MgNi4Ga3 (R-3m)

The starting structure is a calculated one from the Alexandria database (agm005945002).

How was it computed?
Our DFT code relaxed the cell in r2SCAN, with our DFT code's soft PAW datasets, plane waves to 500 eV, Gaussian smearing of 0.1 eV. That geometry also served for the hybrid HSE06 (our DFT code). A copy was also relaxed with PBEsol (our DFT code) and the machine-learned potential SevenNet-l3i5.

Computing times, on virtual CPUs of a shared AMD EPYC server
Method | k-points | One run
r2SCAN (our DFT code) | 10×10×10 | 85 s on 1 CPU
r2SCAN (VASP) | 10×10×10 | not given
PBEsol (our DFT code) | 10×10×10 | 56 s on 1 CPU
r2SCAN+rVV10 (our DFT code) | 10×10×10 | 53 s on 1 CPU
HSE06 (our DFT code) | 10×10×10 | 36 s on 16 CPUs
HISS (our DFT code) | 10×10×10 | 39 s on 16 CPUs
SevenNet-l3i5 | n/a | under 1 s on 1 CPU
One run is the wall time to compute the 8-atom cell from scratch, at fixed geometry with those k-points, plus any analysis of its bands, orbitals and charges, which differs between methods.

The properties listed below are for a state with no moment on Ni. HSE06 tends to make a metal's bands too wide and its moments too large, so a GGA is often nearer to measurement. The density of states is a broadened average over interpolated bands, and can be 20% or more from the value at the Fermi level itself.

Where are the atoms?
data_MgNi4Ga3
_symmetry_space_group_name_H-M 'R-3m'
_symmetry_Int_Tables_number 166
_cell_length_a 4.106
_cell_length_b 4.106
_cell_length_c 20.147
_cell_angle_alpha 90
_cell_angle_beta 90
_cell_angle_gamma 120
loop_
_atom_site_label
_atom_site_fract_x
_atom_site_fract_y
_atom_site_fract_z
Mg1 0 0 0
Ni1 0 0 0.1293
Ni2 0 0 0.3817
Ga1 0 0 0.5
Ga2 0 0 0.2542

What does the calculation predict?
Property | r2SCAN | HSE06 | PBEsol | SevenNet-l3i5
Formation energy (eV/atom) | −0.354 | n/a | −0.395 | −0.374
Volume per atom (Å³) | 12.26 | n/a | 12.19 | 12.68
Bulk modulus (GPa) | n/a | n/a | 150 | 137
Density of states at E_F (states/eV per atom) | 0.42 | 0.28 | 0.44 | n/a
Shear modulus (GPa) | n/a | n/a | 54 | 18
Debye temperature from elasticity (K) | n/a | n/a | 377 | 224
Highest phonon at Γ (cm⁻¹) | n/a | n/a | 325 | 269

It has no band gap in r2SCAN, and the states at the Fermi level are mainly Ni d. It has none in HSE06 or HISS either.

What is known of its stability?
At 0 K, PBEsol finds no imaginary vibration at the zone centre.